Relaxed structures: HgN2

In HgN2, every Hg atom was replaced by Zn or Cd. Each began in the structure of HgN2, and the atoms and the lattice relaxed within its symmetry.

HgN2 (C2/m), relaxed in r2SCAN:
{"group": "C2/m", "cell": {"a": 3.562, "b": 5.852, "c": 7.602, "beta": 96.41}, "sites": [["Hg", "2a", 0, 0, 0], ["N", "4i", 0.048, 0.5, 0.4341]]}

ZnN2 (C2/m), unstable to distortion according to a learned potential, relaxed in r2SCAN (doubtful):
{"group": "C2/m", "cell": {"a": 2.788, "b": 4.829, "c": 6.222, "beta": 90.01}, "sites": [["N", "4i", 0, 0, 0.5888], ["Zn", "2a", 0, 0, 0]]}

ZnN2 (started in C2/m), unstable to distortion according to a learned potential, relaxed in PBEsol:
{"group": "P6/mmm", "cell": {"a": 2.757, "c": 5.99}, "sites": [["N", "2e", 0, 0, 0.407], ["Zn", "1a", 0, 0, 0]]}

ZnN2 (C2/m), held on the lattice of HgN2, relaxed in r2SCAN (doubtful):
{"group": "C2/m", "cell": {"a": 3.528, "b": 5.858, "c": 7.644, "beta": 94.48}, "sites": [["N", "4i", 0.0182, 0.5, 0.4295], ["Zn", "2a", 0, 0, 0]]}

ZnN2 (C2/m), held on the lattice of HgN2, relaxed in PBEsol:
{"group": "C2/m", "cell": {"a": 3.405, "b": 5.772, "c": 7.844, "beta": 95.16}, "sites": [["N", "4i", 0.0229, 0.5, 0.4314], ["Zn", "2a", 0, 0, 0]]}
